Relaxed structures: SnSiO4

Films of SnSiO4 with (100) faces were cut to different thicknesses. Each has the bulk's composition, and bare surfaces. Indices refer to the conventional cell of the ordered crystal (P21). The in-plane lattice was held at the bulk's, and all atoms relaxed.

The (100) surface of SnSiO4 (P21), 4.6 Å film, relaxed in PBE (VASP):
12
Lattice="8.9763 0 0 0 5.4013 0 0 0 16.0245" pbc="T T F"
O 8.45 3.467 6.694
O 2.122 2.771 6.996
O 4.951 4.683 6.987
Si 0.591 2.622 7.611
O 0.328 1.029 7.719
Sn 3.755 3.327 7.885
Sn 8.243 4.855 8.14
O 4.816 1.752 8.306
Si 5.079 0.158 8.413
O 6.61 0.009 9.028
O 0.462 3.499 9.038
O 3.961 4.715 9.331

The (100) surface of SnSiO4 (P21), 9.3 Å film, relaxed in PBE (VASP):
24
Lattice="8.9763 0 0 0 5.4013 0 0 0 20.6584" pbc="T T F"
O 1.991 3.238 6.771
O 4.301 0.118 7.344
O 8.34 3.818 7.784
Si 0.81 3.014 7.91
O 0.578 1.414 8.115
Sn 3.319 3.988 8.115
Si 4.938 0.966 8.624
O 6.543 0.814 8.682
O 4.537 2.537 8.679
Sn 8.337 0.077 8.851
O 1.568 3.832 9.188
O 4.108 0.058 9.815
O 8.596 0.101 10.843
O 6.056 1.728 11.47
Sn 3.849 0.082 11.807
O 0.049 3.024 11.98
Si 0.45 4.595 12.034
O 2.055 4.747 11.976
Sn 7.807 1.573 12.544
O 5.066 4.147 12.543
Si 5.298 2.546 12.748
O 3.852 1.742 12.874
O 8.789 0.042 13.315
O 6.479 2.322 13.888

The (100) surface of SnSiO4 (P21), 13.9 Å film, relaxed in PBE (VASP):
36
Lattice="8.9763 0 0 0 5.4013 0 0 0 25.2923" pbc="T T F"
O 1.945 3.254 6.795
O 4.374 0.093 7.167
O 8.428 3.756 8.038
Sn 3.391 3.995 8.006
Si 0.909 2.978 8.063
O 0.702 1.366 8.253
Si 5.016 0.983 8.407
O 4.677 2.56 8.405
O 6.611 0.846 8.558
Sn 8.358 0.099 8.946
O 1.812 3.724 9.282
O 4.214 0.118 9.648
O 8.349 0.071 10.905
Sn 3.798 0.463 11.565
O 1.892 0.309 11.82
O 4.293 2.331 11.83
Si 0.392 5.193 12.156
O 0.406 3.601 12.567
O 4.894 4.74 12.726
Si 4.88 3.148 13.136
O 8.781 0.608 13.462
O 6.38 2.63 13.473
Sn 8.286 2.477 13.727
O 3.861 2.869 14.387
O 8.702 2.821 15.645
O 6.3 4.617 16.011
Sn 3.87 2.841 16.346
O 2.122 2.094 16.734
O 0.189 0.379 16.887
Si 0.528 1.956 16.886
O 5.19 1.574 17.039
Si 5.398 5.363 17.23
Sn 7.879 4.346 17.287
O 3.94 4.584 17.254
O 8.862 2.846 18.125
O 6.433 5.086 18.497
